Relaxed structures: MnCu3Al4

One point defect at a time was put into MnCu3Al4: Al vacancy (14-fold site); Mn vacancy; Cu vacancy (8-fold site). The perfect cell has 32 atoms. Its lattice was held, and the atoms relaxed.

A neutral Al vacancy (14-fold site) in MnCu3Al4 (P4/mmm), 32-atom cell, spin-polarized, relaxed in r2SCAN:
{"group": "I4mm", "cell": {"a": 5.726, "c": 25.519}, "sites": [["Al", "2a", 0, 0, 0.0644], ["Al", "2a", 0, 0, 0.1861], ["Al", "2a", 0, 0, 0.4416], ["Al", "2a", 0, 0, 0.5588], ["Al", "2a", 0, 0, 0.6879], ["Al", "2a", 0, 0, 0.8199], ["Al", "2a", 0, 0, 0.9318], ["Al", "4b", 0, 0.5, 0.0616], ["Al", "4b", 0, 0.5, 0.1866], ["Al", "4b", 0, 0.5, 0.3178], ["Al", "4b", 0, 0.5, 0.4354], ["Cu", "8c", 0.2278, 0.2278, 0.3746], ["Cu", "8c", 0.24, 0.24, 0.9991], ["Cu", "8c", 0.2446, 0.2446, 0.6231], ["Mn", "8c", 0.2491, 0.2491, 0.2529]]}

A neutral Al vacancy (14-fold site) in MnCu3Al4 (P4/mmm), 32-atom cell, spin-polarized, relaxed in PBEsol:
{"group": "I4mm", "cell": {"a": 5.816, "c": 24.029}, "sites": [["Al", "2a", 0, 0, 0.0697], ["Al", "2a", 0, 0, 0.185], ["Al", "2a", 0, 0, 0.4421], ["Al", "2a", 0, 0, 0.5575], ["Al", "2a", 0, 0, 0.6985], ["Al", "2a", 0, 0, 0.8116], ["Al", "2a", 0, 0, 0.9272], ["Al", "4b", 0, 0.5, 0.0636], ["Al", "4b", 0, 0.5, 0.1917], ["Al", "4b", 0, 0.5, 0.312], ["Al", "4b", 0, 0.5, 0.4341], ["Cu", "8c", 0.2227, 0.2227, 0.3703], ["Cu", "8c", 0.2313, 0.2313, 0.9994], ["Cu", "8c", 0.2333, 0.2333, 0.6266], ["Mn", "8c", 0.2334, 0.2334, 0.2532]]}

A neutral Mn vacancy in MnCu3Al4 (P4/mmm), 32-atom cell, spin-polarized, relaxed in r2SCAN:
{"group": "I4/mmm", "cell": {"a": 5.726, "c": 25.519}, "sites": [["Al", "16m", 0.2436, 0.2436, 0.0629], ["Al", "16m", 0.2461, 0.2461, 0.3124], ["Cu", "4d", 0, 0.5, 0.25], ["Cu", "4e", 0, 0, 0.1284], ["Cu", "4e", 0, 0, 0.2479], ["Cu", "4e", 0, 0, 0.3761], ["Cu", "8g", 0, 0.5, 0.1258], ["Mn", "2b", 0, 0, 0.5], ["Mn", "4c", 0, 0.5, 0]]}

A neutral Mn vacancy in MnCu3Al4 (P4/mmm), 32-atom cell, spin-polarized, relaxed in PBEsol:
{"group": "I4/mmm", "cell": {"a": 5.816, "c": 24.029}, "sites": [["Al", "16m", 0.2371, 0.2371, 0.0564], ["Al", "16m", 0.2408, 0.2408, 0.3146], ["Cu", "4d", 0, 0.5, 0.25], ["Cu", "4e", 0, 0, 0.1298], ["Cu", "4e", 0, 0, 0.2446], ["Cu", "4e", 0, 0, 0.3835], ["Cu", "8g", 0, 0.5, 0.1206], ["Mn", "2b", 0, 0, 0.5], ["Mn", "4c", 0, 0.5, 0]]}

A neutral Cu vacancy (8-fold site) in MnCu3Al4 (P4/mmm), 32-atom cell, spin-polarized, relaxed in r2SCAN:
{"group": "I4/mmm", "cell": {"a": 5.726, "c": 25.519}, "sites": [["Al", "16m", 0.2423, 0.2423, 0.0585], ["Al", "16m", 0.2477, 0.2477, 0.3169], ["Cu", "2b", 0, 0, 0.5], ["Cu", "4c", 0, 0.5, 0], ["Cu", "4e", 0, 0, 0.1206], ["Cu", "4e", 0, 0, 0.3832], ["Cu", "8g", 0, 0.5, 0.1202], ["Mn", "4d", 0, 0.5, 0.25], ["Mn", "4e", 0, 0, 0.249]]}

A neutral Cu vacancy (8-fold site) in MnCu3Al4 (P4/mmm), 32-atom cell, spin-polarized, relaxed in PBEsol:
{"group": "I4/mmm", "cell": {"a": 5.816, "c": 24.029}, "sites": [["Al", "16m", 0.2415, 0.2415, 0.0616], ["Al", "16m", 0.245, 0.245, 0.3087], ["Cu", "2b", 0, 0, 0.5], ["Cu", "4c", 0, 0.5, 0], ["Cu", "4e", 0, 0, 0.1275], ["Cu", "4e", 0, 0, 0.3793], ["Cu", "8g", 0, 0.5, 0.1254], ["Mn", "4d", 0, 0.5, 0.25], ["Mn", "4e", 0, 0, 0.2467]]}
